Relaxed structures: GaTe

In GaTe, one Te atom in 16 was replaced by P or S. All runs used one cell of 32 atoms, in which the atoms and the lattice relaxed.

P substituting for Te in GaTe (P63/mmc), 1 in 16, relaxed in r2SCAN+D3(BJ):
{"group": "P3m1", "cell": {"a": 8.115, "c": 16.608}, "sites": [["Ga", "1a", 0, 0, 0.1791], ["Ga", "1a", 0, 0, 0.3252], ["Ga", "1c", "2/3", "1/3", 0.6741], ["Ga", "1c", "2/3", "1/3", 0.8204], ["Ga", "3d", 0.0004, 0.5002, 0.1794], ["Ga", "3d", 0.0008, 0.5004, 0.3256], ["Ga", "3d", 0.1513, 0.3026, 0.6709], ["Ga", "3d", 0.1651, 0.3301, 0.818], ["P", "1a", 0, 0, 0.6104], ["Te", "1a", 0, 0, 0.8969], ["Te", "1c", "2/3", "1/3", 0.1038], ["Te", "1c", "2/3", "1/3", 0.4003], ["Te", "3d", 0.0018, 0.5009, 0.8935], ["Te", "3d", 0.0023, 0.5011, 0.6044], ["Te", "3d", 0.1662, 0.3323, 0.4013], ["Te", "3d", 0.1667, 0.3334, 0.1034]]}

P substituting for Te in GaTe (P63/mmc), 1 in 16, relaxed in rVV10:
{"group": "P3m1", "cell": {"a": 8.291, "c": 16.629}, "sites": [["Ga", "1a", 0, 0, 0.1773], ["Ga", "1a", 0, 0, 0.3263], ["Ga", "1c", "2/3", "1/3", 0.6733], ["Ga", "1c", "2/3", "1/3", 0.8226], ["Ga", "3d", 0.0005, 0.5002, 0.1776], ["Ga", "3d", 0.0009, 0.5004, 0.3267], ["Ga", "3d", 0.1505, 0.3011, 0.6696], ["Ga", "3d", 0.1652, 0.3304, 0.8197], ["P", "1a", 0, 0, 0.6067], ["Te", "1a", 0, 0, 0.9004], ["Te", "1c", "2/3", "1/3", 0.1003], ["Te", "1c", "2/3", "1/3", 0.4031], ["Te", "3d", 0.0019, 0.501, 0.8972], ["Te", "3d", 0.0022, 0.5011, 0.6019], ["Te", "3d", 0.1661, 0.3322, 0.4041], ["Te", "3d", 0.1667, 0.3334, 0.0999]]}

S substituting for Te in GaTe (P63/mmc), 1 in 16, relaxed in r2SCAN+D3(BJ) (doubtful):
{"group": "P3m1", "cell": {"a": 8.08, "c": 16.964}, "sites": [["Ga", "1a", 0, 0, 0.1788], ["Ga", "1a", 0, 0, 0.3216], ["Ga", "1c", "2/3", "1/3", 0.677], ["Ga", "1c", "2/3", "1/3", 0.8194], ["Ga", "3d", 0.0004, 0.5002, 0.1794], ["Ga", "3d", 0.0006, 0.5003, 0.3223], ["Ga", "3d", 0.1582, 0.3164, 0.6761], ["Ga", "3d", 0.1642, 0.3284, 0.8194], ["S", "1a", 0, 0, 0.6209], ["Te", "1a", 0, 0, 0.8977], ["Te", "1c", "2/3", "1/3", 0.1047], ["Te", "1c", "2/3", "1/3", 0.3963], ["Te", "3d", 0.0014, 0.5007, 0.8929], ["Te", "3d", 0.1662, 0.3323, 0.397], ["Te", "3d", 0.1668, 0.3337, 0.1043], ["Te", "3d", 0.5002, 0.0005, 0.6032]]}

S substituting for Te in GaTe (P63/mmc), 1 in 16, relaxed in rVV10:
{"group": "P3m1", "cell": {"a": 8.265, "c": 16.864}, "sites": [["Ga", "1a", 0, 0, 0.177], ["Ga", "1a", 0, 0, 0.3238], ["Ga", "1c", "2/3", "1/3", 0.675], ["Ga", "1c", "2/3", "1/3", 0.8214], ["Ga", "3d", 0.0005, 0.5003, 0.1774], ["Ga", "3d", 0.0009, 0.5004, 0.3243], ["Ga", "3d", 0.1581, 0.3161, 0.6739], ["Ga", "3d", 0.1642, 0.3284, 0.8212], ["S", "1a", 0, 0, 0.6173], ["Te", "1a", 0, 0, 0.9015], ["Te", "1c", "2/3", "1/3", 0.1008], ["Te", "1c", "2/3", "1/3", 0.3999], ["Te", "3d", 0.0016, 0.5008, 0.8967], ["Te", "3d", 0.1661, 0.3323, 0.4011], ["Te", "3d", 0.1668, 0.3335, 0.1004], ["Te", "3d", 0.5003, 0.0007, 0.5993]]}
